Relaxed structures: InGa2B2Sb5

In InGa2B2Sb5, every Sb atom was replaced by P, As or Bi. Each began in the structure of InGa2B2Sb5, and the atoms and the lattice relaxed within its symmetry.

InGa2B2Sb5 (R3m), relaxed in PBEsol (VASP):
{"group": "R3m", "cell": {"a": 4.102, "c": 51.831}, "sites": [["B", "3a", 0, 0, 0.8011], ["B", "3a", 0, 0, 0.9981], ["Ga", "3a", 0, 0, 0.1981], ["Ga", "3a", 0, 0, 0.6014], ["In", "3a", 0, 0, 0.398], ["Sb", "3a", 0, 0, 0.1472], ["Sb", "3a", 0, 0, 0.3441], ["Sb", "3a", 0, 0, 0.5508], ["Sb", "3a", 0, 0, 0.7572], ["Sb", "3a", 0, 0, 0.9541]]}

InGa2B2P5 (R3m), relaxed in PBEsol (VASP):
{"group": "R3m", "cell": {"a": 3.631, "c": 45.827}, "sites": [["B", "3a", 0, 0, 0.8006], ["B", "3a", 0, 0, 0.9973], ["Ga", "3a", 0, 0, 0.1979], ["Ga", "3a", 0, 0, 0.6016], ["In", "3a", 0, 0, 0.3984], ["P", "3a", 0, 0, 0.1468], ["P", "3a", 0, 0, 0.3435], ["P", "3a", 0, 0, 0.551], ["P", "3a", 0, 0, 0.7582], ["P", "3a", 0, 0, 0.9547]]}

InGa2B2As5 (R3m), relaxed in PBEsol (VASP):
{"group": "R3m", "cell": {"a": 3.803, "c": 47.775}, "sites": [["As", "3a", 0, 0, 0.0457], ["As", "3a", 0, 0, 0.2423], ["As", "3a", 0, 0, 0.4491], ["As", "3a", 0, 0, 0.6562], ["As", "3a", 0, 0, 0.853], ["B", "3a", 0, 0, 0.0024], ["B", "3a", 0, 0, 0.1993], ["Ga", "3a", 0, 0, 0.3985], ["Ga", "3a", 0, 0, 0.8019], ["In", "3a", 0, 0, 0.6015]]}

InGa2B2Bi5 (R3m), relaxed in PBEsol (VASP):
{"group": "R3m", "cell": {"a": 4.239, "c": 54.223}, "sites": [["B", "3a", 0, 0, 0.002], ["B", "3a", 0, 0, 0.199], ["Bi", "3a", 0, 0, 0.0456], ["Bi", "3a", 0, 0, 0.2424], ["Bi", "3a", 0, 0, 0.449], ["Bi", "3a", 0, 0, 0.6559], ["Bi", "3a", 0, 0, 0.8527], ["Ga", "3a", 0, 0, 0.3989], ["Ga", "3a", 0, 0, 0.8021], ["In", "3a", 0, 0, 0.6023]]}

InGa2B2Bi5 (R3m), held on the lattice of InGa2B2Sb5, relaxed in r2SCAN (VASP):
{"group": "R3m", "cell": {"a": 4.141, "c": 51.836}, "sites": [["B", "3a", 0, 0, 0.8017], ["B", "3a", 0, 0, 0.9983], ["Bi", "3a", 0, 0, 0.1476], ["Bi", "3a", 0, 0, 0.3438], ["Bi", "3a", 0, 0, 0.5508], ["Bi", "3a", 0, 0, 0.7573], ["Bi", "3a", 0, 0, 0.9536], ["Ga", "3a", 0, 0, 0.1983], ["Ga", "3a", 0, 0, 0.6011], ["In", "3a", 0, 0, 0.3975]]}

InGa2B2Bi5 (R3m), held on the lattice of InGa2B2Sb5, relaxed in PBEsol (VASP):
{"group": "R3m", "cell": {"a": 4.102, "c": 51.831}, "sites": [["B", "3a", 0, 0, 0.0014], ["B", "3a", 0, 0, 0.1983], ["Bi", "3a", 0, 0, 0.0458], ["Bi", "3a", 0, 0, 0.2425], ["Bi", "3a", 0, 0, 0.4491], ["Bi", "3a", 0, 0, 0.6563], ["Bi", "3a", 0, 0, 0.8527], ["Ga", "3a", 0, 0, 0.399], ["Ga", "3a", 0, 0, 0.8022], ["In", "3a", 0, 0, 0.6028]]}
